TlVCGe (R3m)

This crystal was built from InVCGe (R3m; itself made from SiGe by substitution) by replacing In by Tl.

Method
VASP relaxed the cell in PBEsol, with PBE PAW potentials (C, V_sv, Ge_d, Tl_d), a 520 eV cutoff, Gaussian smearing of 0.1 eV. That geometry also served for LAK (VASP). A copy was also relaxed with the machine-learned potential PET-OMat-S.

Computing times, on virtual CPUs of a shared server
Method | k-points | One run
PBEsol (VASP) | 13×13×13 | 3.4 min on 1 CPU
LAK (VASP) | 13×13×13 | 6.8 min on 2 CPUs
PET-OMat-S | n/a | under 1 s on 1 CPU
One run is the wall time to compute the 4-atom cell from scratch, at fixed geometry with those k-points, plus any analysis of its bands, orbitals and charges, which differs between methods.

A machine-learned potential finds that this structure, once disturbed, distorts and gains at least 497 meV per atom. Spin-orbit coupling is left out of the properties listed below, though the crystal holds Tl. The formation energy's elemental references include diamond-cubic C.

Structure
data_TlVCGe
_symmetry_space_group_name_H-M 'R3m'
_symmetry_Int_Tables_number 160
_cell_length_a 3.832
_cell_length_b 3.832
_cell_length_c 18.46
_cell_angle_alpha 90
_cell_angle_beta 90
_cell_angle_gamma 120
loop_
_atom_site_label
_atom_site_fract_x
_atom_site_fract_y
_atom_site_fract_z
C1 0 0 0.1155
V1 0 0 0.0188
Ge1 0 0 0.6306
Tl1 0 0 0.4851

Stability
At 0 K, PET-OMat-S finds it unstable, with imaginary vibration in a supercell of 32 atoms (down to 50i cm⁻¹). In PBEsol it is unstable against its elements.

Properties
Band gap (eV): PBEsol gives 0.39, LAK gives 0.63
Formation energy (eV/atom): PBEsol gives 0.947, PET-OMat-S gives 0.925
Volume per atom (Å³): PBEsol gives 19.57, PET-OMat-S gives 21.14
Bulk modulus (GPa): PET-OMat-S gives 45
Harmonic-mean hole mass (m_e): PBEsol gives 1.21

In PBEsol the gap is indirect; the valence edge is mainly V d and Ge p; the conduction edge is mainly V d.